Relaxed structures: GdTaO4

In GdTaO4, one Ta atom in 4 was replaced by Na, Pb or Bi. All runs used one cell of 24 atoms, in which the atoms and the lattice relaxed.

GdTaO4 (C2/c), spin-polarized, relaxed in HSEsol:
{"group": "C2/c", "cell": {"a": 6.975, "b": 10.969, "c": 5.042, "beta": 130.04}, "sites": [["Gd", "4e", 0, 0.1326, 0.25], ["O", "8f", 0.1541, 0.2913, 0.6605], ["O", "8f", 0.2375, 0.4693, 0.2112], ["Ta", "4e", 0, 0.4012, 0.75]]}

Na substituting for Ta in GdTaO4 (C2/c), 1 in 4, spin-polarized, relaxed in PBEsol:
24
Lattice="-0.1042 -5.5187 -3.7409 -0.1042 5.5187 -3.7409 7.3047 0 -0.258" pbc="T T T"
O 4.624 -0.475 -7.049
Na 2.557 1.263 -6.643
O 0.49 -0.475 -6.238
O 5.899 3.25 -5.152
O 2.444 -2.587 -5.008
Gd 4.506 -1.371 -4.872
O 6.624 -2.268 -4.652
O 2.646 -0.065 -4.696
O 5.871 0.503 -4.746
Gd 0.713 4.147 -4.673
Ta 1.062 -1.334 -4.635
O 2.774 2.931 -4.537
O 0.743 -0.187 -3.082
O 0.471 2.376 -3.149
Gd 6.313 -4.119 -3.031
Ta 6.313 1.23 -3.031
O 0.868 -2.721 -2.883
O 4.454 -2.721 -2.922
Gd 2.661 1.33 -2.902
O 4.579 -0.187 -2.723
O 4.851 2.376 -2.656
O 6.756 0.503 -1.317
Ta 4.26 -1.334 -1.17
O 2.676 -0.065 -1.109

Pb substituting for Ta in GdTaO4 (C2/c), 1 in 4, spin-polarized, relaxed in PBEsol:
24
Lattice="-0.2006 -5.5184 -3.8654 -0.2006 5.5184 -3.8654 7.1314 0 -0.076" pbc="T T T"
O 4.246 -0.377 -7.022
Pb 2.323 1.175 -6.793
O 0.4 -0.377 -6.564
O 2.061 -2.359 -5.158
O 5.615 3.201 -5.189
Gd 4.23 -1.434 -4.903
O 2.47 0.248 -4.909
Ta 0.664 -1.152 -4.82
Gd 0.617 4.084 -4.817
O 5.889 0.351 -4.726
O 6.363 -2.317 -4.607
O 2.786 3.16 -4.562
O 4.104 -3.052 -3.292
O 0.376 2.306 -3.246
O 0.767 -0.326 -3.06
Gd 6.089 -4.063 -2.966
Ta 6.089 1.127 -2.966
Gd 2.524 1.429 -2.928
O 4.281 -0.326 -2.795
O 0.944 -3.052 -2.563
O 4.672 2.306 -2.609
O 6.29 0.351 -1.206
Ta 4.384 -1.152 -1.036
O 2.577 0.248 -0.946

Pb substituting for Ta in GdTaO4 (C2/c), 1 in 4, spin-polarized, relaxed in r2SCAN:
24
Lattice="-0.1961 -5.5645 -3.8702 -0.1961 5.5645 -3.8702 7.2014 0 -0.088" pbc="T T T"
O 4.31 -0.384 -7.057
Pb 2.357 1.18 -6.806
O 0.405 -0.384 -6.555
O 2.09 -2.376 -5.161
O 5.666 3.251 -5.214
Gd 4.289 -1.433 -4.916
O 2.516 0.254 -4.943
Ta 0.694 -1.179 -4.831
Gd 0.622 4.131 -4.825
O 5.918 0.378 -4.723
O 6.446 -2.313 -4.616
O 2.821 3.188 -4.58
O 4.141 -3.097 -3.304
O 0.379 2.315 -3.257
O 0.803 -0.344 -3.088
Gd 6.154 -4.106 -2.98
Ta 6.154 1.159 -2.98
Gd 2.553 1.43 -2.936
O 4.304 -0.344 -2.783
O 0.965 -3.097 -2.567
O 4.728 2.315 -2.615
O 6.391 0.378 -1.236
Ta 4.413 -1.179 -1.041
O 2.59 0.254 -0.928

Pb substituting for Ta in GdTaO4 (C2/c), 1 in 4, spin-polarized, relaxed in HSEsol:
24
Lattice="-0.2058 -5.5115 -3.8582 -0.2058 5.5115 -3.8582 7.0934 0 -0.0643" pbc="T T T"
O 4.191 -0.366 -6.997
Pb 2.3 1.11 -6.776
O 0.409 -0.366 -6.555
O 5.563 3.206 -5.193
O 2.027 -2.335 -5.129
Gd 4.202 -1.426 -4.892
O 2.434 0.267 -4.907
Ta 0.645 -1.129 -4.8
Gd 0.604 4.085 -4.802
O 5.872 0.346 -4.709
O 6.336 -2.306 -4.565
O 2.778 3.176 -4.565
O 4.046 -3.071 -3.259
O 0.356 2.291 -3.251
O 0.754 -0.335 -3.045
Gd 6.052 -4.071 -2.95
Ta 6.052 1.113 -2.95
Gd 2.506 1.445 -2.918
O 4.258 -0.335 -2.79
O 0.965 -3.071 -2.577
O 4.656 2.291 -2.585
O 6.233 0.346 -1.191
Ta 4.366 -1.129 -1.035
O 2.578 0.267 -0.929

Bi substituting for Ta in GdTaO4 (C2/c), 1 in 4, spin-polarized, relaxed in PBEsol:
24
Lattice="-0.2239 -5.528 -3.8838 -0.2239 5.528 -3.8838 7.0801 0 -0.0308" pbc="T T T"
O 4.099 -0.36 -7.006
Bi 2.263 1.12 -6.808
O 0.427 -0.36 -6.61
O 2.004 -2.322 -5.179
O 5.553 3.202 -5.207
Gd 4.159 -1.462 -4.886
O 2.431 0.305 -4.924
Ta 0.598 -1.138 -4.818
Gd 0.592 4.066 -4.847
O 5.852 0.334 -4.718
O 6.278 -2.326 -4.556
O 2.746 3.206 -4.554
O 3.997 -3.113 -3.281
O 0.341 2.31 -3.249
O 0.759 -0.337 -3.064
Gd 6.027 -4.079 -2.94
Ta 6.027 1.108 -2.94
Gd 2.487 1.488 -2.924
O 4.215 -0.337 -2.784
O 0.977 -3.113 -2.568
O 4.633 2.31 -2.6
O 6.202 0.334 -1.161
Ta 4.376 -1.138 -1.031
O 2.543 0.305 -0.924

Bi substituting for Ta in GdTaO4 (C2/c), 1 in 4, spin-polarized, relaxed in r2SCAN:
24
Lattice="-0.2252 -5.5673 -3.8911 -0.2252 5.5673 -3.8911 7.134 0 -0.0317" pbc="T T T"
O 4.138 -0.368 -7.032
Bi 2.281 1.135 -6.821
O 0.424 -0.368 -6.61
O 2.016 -2.328 -5.189
O 5.587 3.239 -5.219
O 2.469 0.319 -4.957
Gd 4.193 -1.468 -4.892
Gd 0.594 4.1 -4.859
Ta 0.607 -1.156 -4.832
O 5.881 0.347 -4.711
O 6.334 -2.328 -4.564
O 2.771 3.239 -4.563
O 4.02 -3.158 -3.298
O 0.34 2.316 -3.255
O 0.784 -0.349 -3.09
Gd 6.073 -4.113 -2.946
Ta 6.073 1.131 -2.946
Gd 2.506 1.491 -2.93
O 4.229 -0.349 -2.771
O 0.993 -3.158 -2.563
O 4.673 2.316 -2.606
O 6.266 0.347 -1.181
Ta 4.406 -1.156 -1.028
O 2.544 0.319 -0.903

Bi substituting for Ta in GdTaO4 (C2/c), 1 in 4, spin-polarized, relaxed in HSEsol:
24
Lattice="-0.2295 -5.5038 -3.869 -0.2295 5.5038 -3.869 7.0527 0 -0.0189" pbc="T T T"
O 4.059 -0.354 -6.97
Bi 2.243 1.11 -6.778
O 0.428 -0.354 -6.586
O 1.98 -2.301 -5.158
O 5.515 3.193 -5.179
Gd 4.132 -1.46 -4.858
O 2.408 0.316 -4.927
Ta 0.584 -1.125 -4.803
Gd 0.584 4.044 -4.829
O 5.835 0.328 -4.688
O 6.254 -2.311 -4.526
O 2.736 3.203 -4.529
O 3.955 -3.123 -3.267
O 0.328 2.293 -3.235
O 0.748 -0.335 -3.056
Gd 5.999 -4.058 -2.918
Ta 5.999 1.098 -2.918
Gd 2.473 1.481 -2.909
O 4.198 -0.335 -2.762
O 0.99 -3.123 -2.551
O 4.617 2.293 -2.582
O 6.163 0.328 -1.149
Ta 4.361 -1.125 -1.014
O 2.538 0.316 -0.891
